Relaxed structures: Ti2GaN

In Ti2GaN, one Ga atom in 8 was replaced by Ag or Bi. All runs used one cell of 32 atoms, in which the atoms and the lattice relaxed.

Ag substituting for Ga in Ti2GaN (P63/mmc), 1 in 8, relaxed in r2SCAN:
{"group": "P-6m2", "cell": {"a": 6.007, "c": 13.314}, "sites": [["Ag", "1a", 0, 0, 0], ["Ga", "1f", "2/3", "1/3", 0.5], ["Ga", "3j", 0.5017, 0.0034, 0], ["Ga", "3k", 0.1661, 0.3322, 0.5], ["N", "2h", "1/3", "2/3", 0.2505], ["N", "6n", 0.3346, 0.1673, 0.2511], ["Ti", "2g", 0, 0, 0.3368], ["Ti", "2i", "2/3", "1/3", 0.165], ["Ti", "6n", 0.167, 0.3341, 0.1665], ["Ti", "6n", 0.5002, 0.0004, 0.3381]]}

Ag substituting for Ga in Ti2GaN (P63/mmc), 1 in 8, relaxed in PBEsol:
{"group": "P-6m2", "cell": {"a": 5.967, "c": 13.244}, "sites": [["Ag", "1a", 0, 0, 0], ["Ga", "1f", "2/3", "1/3", 0.5], ["Ga", "3j", 0.5019, 0.0037, 0], ["Ga", "3k", 0.1663, 0.3326, 0.5], ["N", "2h", "1/3", "2/3", 0.2508], ["N", "6n", 0.3345, 0.1673, 0.251], ["Ti", "2g", 0, 0, 0.3363], ["Ti", "2i", "2/3", "1/3", 0.1653], ["Ti", "6n", 0.1671, 0.3343, 0.1667], ["Ti", "6n", 0.5002, 0.0004, 0.3375]]}

Ag substituting for Ga in Ti2GaN (P63/mmc), 1 in 8, relaxed in HSE06:
{"group": "P-6m2", "cell": {"a": 5.977, "c": 13.314}, "sites": [["Ag", "1a", 0, 0, 0], ["Ga", "1f", "2/3", "1/3", 0.5], ["Ga", "3j", 0.5014, 0.0027, 0], ["Ga", "3k", 0.1661, 0.3322, 0.5], ["N", "2h", "1/3", "2/3", 0.2502], ["N", "6n", 0.3348, 0.1674, 0.2511], ["Ti", "2g", 0, 0, 0.3362], ["Ti", "2i", "2/3", "1/3", 0.1658], ["Ti", "6n", 0.1669, 0.3338, 0.1673], ["Ti", "6n", 0.5002, 0.0003, 0.3377]]}

Ag substituting for Ga in Ti2GaN (P63/mmc), 1 in 8, relaxed in HSE03:
{"group": "P-6m2", "cell": {"a": 5.981, "c": 13.33}, "sites": [["Ag", "1a", 0, 0, 0], ["Ga", "1f", "2/3", "1/3", 0.5], ["Ga", "3j", 0.5014, 0.0029, 0], ["Ga", "3k", 0.1662, 0.3323, 0.5], ["N", "2h", "1/3", "2/3", 0.2503], ["N", "6n", 0.3347, 0.1674, 0.2511], ["Ti", "2g", 0, 0, 0.3361], ["Ti", "2i", "2/3", "1/3", 0.1658], ["Ti", "6n", 0.1669, 0.3339, 0.1673], ["Ti", "6n", 0.5002, 0.0003, 0.3375]]}

Bi substituting for Ga in Ti2GaN (P63/mmc), 1 in 8, relaxed in r2SCAN:
{"group": "P-6m2", "cell": {"a": 6.024, "c": 13.383}, "sites": [["Bi", "1a", 0, 0, 0], ["Ga", "1f", "2/3", "1/3", 0.5], ["Ga", "3j", 0.0004, 0.5002, 0], ["Ga", "3k", 0.1665, 0.3331, 0.5], ["N", "2h", "1/3", "2/3", 0.2544], ["N", "6n", 0.3333, 0.1667, 0.253], ["Ti", "2g", 0, 0, 0.3387], ["Ti", "2i", "2/3", "1/3", 0.1644], ["Ti", "6n", 0.1691, 0.3381, 0.1673], ["Ti", "6n", 0.5006, 0.0011, 0.3386]]}

Bi substituting for Ga in Ti2GaN (P63/mmc), 1 in 8, relaxed in PBEsol:
{"group": "P-6m2", "cell": {"a": 5.984, "c": 13.313}, "sites": [["Bi", "1a", 0, 0, 0], ["Ga", "1f", "2/3", "1/3", 0.5], ["Ga", "3j", 0.5, 0, 0], ["Ga", "3k", 0.1666, 0.3331, 0.5], ["N", "2h", "1/3", "2/3", 0.2542], ["N", "6n", 0.3334, 0.1667, 0.2529], ["Ti", "2g", 0, 0, 0.3382], ["Ti", "2i", "2/3", "1/3", 0.1649], ["Ti", "6n", 0.1689, 0.3378, 0.1676], ["Ti", "6n", 0.5005, 0.0011, 0.3381]]}

Bi substituting for Ga in Ti2GaN (P63/mmc), 1 in 8, relaxed in HSE06:
{"group": "P-6m2", "cell": {"a": 5.983, "c": 13.403}, "sites": [["Bi", "1a", 0, 0, 0], ["Ga", "1f", "2/3", "1/3", 0.5], ["Ga", "3j", 0.5003, 0.0007, 0], ["Ga", "3k", 0.1667, 0.3334, 0.5], ["N", "2h", "1/3", "2/3", 0.2542], ["N", "6n", 0.3332, 0.1666, 0.2531], ["Ti", "2g", 0, 0, 0.3381], ["Ti", "2i", "2/3", "1/3", 0.165], ["Ti", "6n", 0.1687, 0.3373, 0.1675], ["Ti", "6n", 0.5004, 0.0009, 0.3378]]}

Bi substituting for Ga in Ti2GaN (P63/mmc), 1 in 8, relaxed in HSE03:
{"group": "P-6m2", "cell": {"a": 5.99, "c": 13.409}, "sites": [["Bi", "1a", 0, 0, 0], ["Ga", "1f", "2/3", "1/3", 0.5], ["Ga", "3j", 0.5003, 0.0006, 0], ["Ga", "3k", 0.1667, 0.3333, 0.5], ["N", "2h", "1/3", "2/3", 0.2542], ["N", "6n", 0.3332, 0.1666, 0.253], ["Ti", "2g", 0, 0, 0.338], ["Ti", "2i", "2/3", "1/3", 0.1651], ["Ti", "6n", 0.1687, 0.3375, 0.1676], ["Ti", "6n", 0.5005, 0.0009, 0.3377]]}
